Relaxed structures: TiMn2

A uniaxial stress strained TiMn2 along [1-100]. Positive strain is tensile. The atoms and the rest of the lattice relaxed, so that the only stress is the imposed one.

TiMn2 (P63/mmc), -3% uniaxial strain along [1-100], relaxed in PBEsol (VASP):
{"group": "Cmcm", "cell": {"a": 4.756, "b": 7.853, "c": 7.764}, "sites": [["Mn", "4a", 0, 0, 0], ["Mn", "4c", 0, 0.1733, 0.25], ["Mn", "8g", 0.2419, 0.4155, 0.25], ["Ti", "8f", 0, 0.3312, 0.5634]]}

TiMn2 (P63/mmc), -1.5% uniaxial strain along [1-100], relaxed in PBEsol (VASP):
{"group": "Cmcm", "cell": {"a": 4.715, "b": 7.975, "c": 7.739}, "sites": [["Mn", "4a", 0, 0, 0], ["Mn", "4c", 0, 0.1726, 0.25], ["Mn", "8g", 0.2419, 0.4146, 0.25], ["Ti", "8f", 0, 0.3323, 0.563]]}

TiMn2 (P63/mmc), +1.5% uniaxial strain along [1-100], relaxed in PBEsol (VASP):
{"group": "Cmcm", "cell": {"a": 4.636, "b": 8.218, "c": 7.69}, "sites": [["Mn", "4a", 0, 0, 0], ["Mn", "4c", 0, 0.1714, 0.75], ["Mn", "8g", 0.2416, 0.4134, 0.75], ["Ti", "8f", 0, 0.3342, 0.0628]]}

TiMn2 (P63/mmc), +3% uniaxial strain along [1-100], relaxed in PBEsol (VASP):
{"group": "Cmcm", "cell": {"a": 4.602, "b": 8.339, "c": 7.663}, "sites": [["Mn", "4a", 0, 0, 0], ["Mn", "4c", 0, 0.1705, 0.75], ["Mn", "8g", 0.2408, 0.4128, 0.75], ["Ti", "8f", 0, 0.3349, 0.0628]]}

TiMn2 (P63/mmc), +3% uniaxial strain along [1-100], other dimensions held, relaxed in PBEsol (VASP):
{"group": "Cmcm", "cell": {"a": 4.674, "b": 8.339, "c": 7.715}, "sites": [["Mn", "4a", 0, 0, 0], ["Mn", "4c", 0, 0.1712, 0.75], ["Mn", "8g", 0.2411, 0.4132, 0.75], ["Ti", "8f", 0, 0.3344, 0.0626]]}
